Relaxed structures: KNdS2

In KNdS2, a fraction x of the Nd atoms was replaced by La. Every composition used one cell of 12 atoms with 3 of these sites, and the atoms and the lattice relaxed.

KNdS2 (R-3m), spin-polarized, relaxed in PBEsol (VASP):
{"group": "R-3m", "cell": {"a": 4.12, "c": 21.657}, "sites": [["K", "3a", 0, 0, 0], ["Nd", "3b", 0, 0, 0.5], ["S", "6c", 0, 0, 0.2348]]}

KNdS2 (R-3m), spin-polarized, relaxed in r2SCAN (our DFT code):
{"group": "R-3m", "cell": {"a": 4.191, "c": 21.864}, "sites": [["K", "3a", 0, 0, 0], ["Nd", "3b", 0, 0, 0.5], ["S", "6c", 0, 0, 0.2353]]}

KLaS2 (R-3m), relaxed in PBEsol (VASP):
{"group": "R-3m", "cell": {"a": 4.242, "c": 21.699}, "sites": [["K", "3a", 0, 0, 0], ["La", "3b", 0, 0, 0.5], ["S", "6c", 0, 0, 0.2364]]}
